Relaxed structures: Na2AlBO4

In Na2AlBO4, every Al atom was replaced by Ga or In. Each began in the structure of Na2AlBO4, and the atoms and the lattice relaxed within its symmetry.

Na2AlBO4 (I-4), relaxed in PBEsol (VASP):
{"group": "I-4", "cell": {"a": 4.87, "c": 7.005}, "sites": [["Al", "2b", 0, 0, 0.5], ["B", "2c", 0, 0.5, 0.25], ["Na", "2a", 0, 0, 0], ["Na", "2d", 0, 0.5, 0.75], ["O", "8g", 0.1296, 0.2795, 0.3678]]}

Na2AlBO4 (I-4), relaxed in LDA (GPAW):
{"group": "I-4", "cell": {"a": 4.816, "c": 6.91}, "sites": [["Al", "2b", 0, 0, 0.5], ["B", "2c", 0, 0.5, 0.25], ["Na", "2a", 0, 0, 0], ["Na", "2d", 0, 0.5, 0.75], ["O", "8g", 0.1339, 0.2808, 0.3678]]}

Na2AlBO4 (I-4), relaxed in HSE06 (VASP):
{"group": "I-4", "cell": {"a": 4.851, "c": 7.027}, "sites": [["Al", "2b", 0, 0, 0.5], ["B", "2c", 0, 0.5, 0.25], ["Na", "2a", 0, 0, 0], ["Na", "2d", 0, 0.5, 0.75], ["O", "8g", 0.1276, 0.2787, 0.3674]]}

Na2AlBO4 (I-4), relaxed in PBEsol+D3 (SIESTA):
{"group": "I-4", "cell": {"a": 4.856, "c": 6.947}, "sites": [["Al", "2b", 0, 0, 0.5], ["B", "2c", 0, 0.5, 0.25], ["Na", "2a", 0, 0, 0], ["Na", "2d", 0, 0.5, 0.75], ["O", "8g", 0.1329, 0.2802, 0.3682]]}

Na2GaBO4 (I-4), relaxed in LDA (GPAW):
{"group": "I-4", "cell": {"a": 4.902, "c": 6.931}, "sites": [["B", "2c", 0, 0.5, 0.25], ["Ga", "2b", 0, 0, 0.5], ["Na", "2a", 0, 0, 0], ["Na", "2d", 0, 0.5, 0.75], ["O", "8g", 0.1499, 0.2923, 0.3637]]}

Na2InBO4 (I-4), relaxed in LDA (GPAW):
{"group": "I-4", "cell": {"a": 5.01, "c": 7.246}, "sites": [["B", "2c", 0, 0.5, 0.25], ["In", "2b", 0, 0, 0.5], ["Na", "2a", 0, 0, 0], ["Na", "2d", 0, 0.5, 0.75], ["O", "8g", 0.1636, 0.3091, 0.3585]]}

Na2InBO4 (I-4), relaxed in r2SCAN (VASP):
{"group": "I-4", "cell": {"a": 5.081, "c": 7.315}, "sites": [["B", "2c", 0, 0.5, 0.25], ["In", "2b", 0, 0, 0.5], ["Na", "2a", 0, 0, 0], ["Na", "2d", 0, 0.5, 0.75], ["O", "8g", 0.1622, 0.3099, 0.3589]]}

Na2InBO4 (I-4), relaxed in HSE06 (VASP):
{"group": "I-4", "cell": {"a": 5.046, "c": 7.481}, "sites": [["B", "2c", 0, 0.5, 0.25], ["In", "2b", 0, 0, 0.5], ["Na", "2a", 0, 0, 0], ["Na", "2d", 0, 0.5, 0.75], ["O", "8g", 0.1593, 0.3077, 0.3576]]}

Na2InBO4 (I-4), relaxed in PBEsol+D3 (SIESTA):
{"group": "I-4", "cell": {"a": 5.109, "c": 7.178}, "sites": [["B", "2c", 0, 0.5, 0.25], ["In", "2b", 0, 0, 0.5], ["Na", "2a", 0, 0, 0], ["Na", "2d", 0, 0.5, 0.75], ["O", "8g", 0.1638, 0.3118, 0.3601]]}
